Relaxed structures: PtNi3

In PtNi3, one Pt atom in 8 was replaced by Mg or As. All runs used one cell of 32 atoms, in which the atoms and the lattice relaxed.

Mg substituting for Pt in PtNi3 (Pm-3m), 1 in 8, spin-polarized, relaxed in PBEsol:
{"group": "Pm-3m", "cell": {"a": 7.2}, "sites": [["Mg", "1a", 0, 0, 0], ["Ni", "12i", 0, 0.2509, 0.2509], ["Ni", "12j", 0.2499, 0.2499, 0.5], ["Pt", "1b", 0.5, 0.5, 0.5], ["Pt", "3c", 0, 0.5, 0.5], ["Pt", "3d", 0, 0, 0.5]]}

Mg substituting for Pt in PtNi3 (Pm-3m), 1 in 8, spin-polarized, relaxed in r2SCAN:
{"group": "Pm-3m", "cell": {"a": 7.247}, "sites": [["Mg", "1a", 0, 0, 0], ["Ni", "12i", 0, 0.2508, 0.2508], ["Ni", "12j", 0.25, 0.25, 0.5], ["Pt", "1b", 0.5, 0.5, 0.5], ["Pt", "3c", 0, 0.5, 0.5], ["Pt", "3d", 0, 0, 0.5]]}

As substituting for Pt in PtNi3 (Pm-3m), 1 in 8, spin-polarized, relaxed in PBEsol:
{"group": "Pm-3m", "cell": {"a": 7.183}, "sites": [["As", "1a", 0, 0, 0], ["Ni", "12i", 0, 0.2479, 0.2479], ["Ni", "12j", 0.25, 0.25, 0.5], ["Pt", "1b", 0.5, 0.5, 0.5], ["Pt", "3c", 0, 0.5, 0.5], ["Pt", "3d", 0, 0, 0.5]]}

As substituting for Pt in PtNi3 (Pm-3m), 1 in 8, spin-polarized, relaxed in r2SCAN (doubtful):
{"group": "Pm-3m", "cell": {"a": 7.24}, "sites": [["As", "1a", 0, 0, 0], ["Ni", "12i", 0, 0.249, 0.249], ["Ni", "12j", 0.25, 0.25, 0.5], ["Pt", "1b", 0.5, 0.5, 0.5], ["Pt", "3c", 0, 0.5, 0.5], ["Pt", "3d", 0, 0, 0.5]]}
